Relaxed structures: ZnWO4

The amount of V in ZnWO4 was varied, by putting it in place of one W atom in cells of 48 and 24 atoms. In each cell the atoms and the lattice relaxed.

V substituting for W in ZnWO4 (F-43m), 12.5% V, spin-polarized, relaxed in PBEsol (Quantum ESPRESSO):
{"group": "F-43m", "cell": {"a": 16.991}, "sites": [["O", "16e", 0.0579, 0.0579, 0.9421], ["O", "16e", 0.0604, 0.0604, 0.4396], ["O", "48h", 0.0598, 0.1897, 0.3103], ["O", "48h", 0.0609, 0.1893, 0.8107], ["V", "4a", 0, 0, 0], ["W", "4b", 0, 0, 0.5], ["W", "24g", 0.0009, 0.25, 0.75], ["Zn", "16e", 0.1225, 0.1225, 0.8775], ["Zn", "16e", 0.1252, 0.1252, 0.3748]]}

V substituting for W in ZnWO4 (F-43m), 25% V, spin-polarized, relaxed in PBEsol (Quantum ESPRESSO):
{"group": "P-43m", "cell": {"a": 8.468}, "sites": [["O", "4e", 0.1161, 0.1161, 0.8839], ["O", "12i", 0.1209, 0.3785, 0.6215], ["V", "1a", 0, 0, 0], ["W", "3c", 0, 0.5, 0.5], ["Zn", "4e", 0.2453, 0.2453, 0.7547]]}
